Computed properties of TlCu2InCl6 (R-3)

The starting structure is a calculated one from the Alexandria database (agm004972222).

Method
The geometry is from HSE06 (our DFT code, 420 eV cutoff) under symmetry constraints. Single-point runs followed with G0W0@HSE06 (VASP). Values from r2SCAN (our DFT code) and the machine-learned potential PET-OMat-S follow a separate relaxation.

Computing times, on virtual CPUs of a shared AMD EPYC server
Method | k-points | One run
HSE06 (our DFT code) | 5×5×5 | 40 s on 6 CPUs
r2SCAN (our DFT code) | 5×5×5 | 62 s on 1 CPU
SCAN (VASP) | 5×5×5 | not given
SCAN0 (VASP) | 3×3×3 | not given
G0W0@HSE06 (VASP) | 2×2×2 | not given
evGW0@r2SCAN (VASP) | 2×2×2 | not given
G0W0+BSE (VASP) | 5×5×5 | not given
PET-OMat-S | n/a | under 1 s on 1 CPU
One run is the wall time to compute the 10-atom cell from scratch, at fixed geometry with those k-points, plus any analysis of its bands, orbitals and charges, which differs between methods. The time of a method with +BSE in its name includes its semilocal bands and screening, but not the run whose gap it borrows.

The G0W0@HSE06 gap is rough, as its basis and k-mesh aren't fully converged. Spin-orbit coupling is left out of the properties listed below, though the crystal holds Tl.

Structure
Trigonal, R-3 (No. 148, hexagonal axes), with a = 6.756 Å, c = 21.713 Å
Cl 18f (0.0173, 0.3718, 0.0987)
Cu 6c (0, 0, 0.2245)
In 3b (0, 0, 1/2)
Tl 3a (0, 0, 0)

Tl has 6 Cl at 3.26 Å; In has 6 Cl at 2.54 Å; Cu has 3 Cl at 2.26 Å.

Properties
Property | Method and value
Band gap (eV) | HSE06 gives 2.91, G0W0@HSE06 gives 3.52, r2SCAN gives 1.54
Formation energy (eV/atom) | HSE06 gives −0.980, r2SCAN gives −1.011, PET-OMat-S gives −0.986
Volume per atom (Å³) | HSE06 gives 28.61, r2SCAN gives 27.71, PET-OMat-S gives 28.72
Bulk modulus (GPa) | PET-OMat-S gives 19
Harmonic-mean electron mass (m_e) | r2SCAN gives 0.475
Shear modulus (GPa) | PET-OMat-S gives 5
Debye temperature from elasticity (K) | PET-OMat-S gives 129
Highest TO phonon at Γ (cm⁻¹) | HSE06 gives 280, r2SCAN gives 278, PET-OMat-S gives 267

In HSE06 the gap is direct. The self-consistent evGW0@r2SCAN in the program VASP gives a band gap of 3.27 eV. Excitons were added by the Bethe-Salpeter equation (G0W0+BSE, in VASP), on r2SCAN bands moved rigidly to the gap of G0W0@HSE06. In tests, such excitons' binding energies lay 10 to 90% above those of published calculations. The ions are held still. In a polar crystal their screening weakens the real binding, at times severalfold if it is well under 1 eV. The equation's k-mesh and limited bands can put its refractive index 5% off, or 10% near the absorption edge. Too narrow a borrowed gap puts the excitons too low by as much, and an index too high. In G0W0+BSE, the lowest direct exciton's binding energy is 0.70 eV, the lowest bright exciton's energy is 2.90 eV and the mean refractive index at 589 nm is 1.95. The binding energy counts from the smallest direct gap, and that exciton is dark or weak.

Stability
At 0 K, HSE06 finds no imaginary vibration at the zone centre.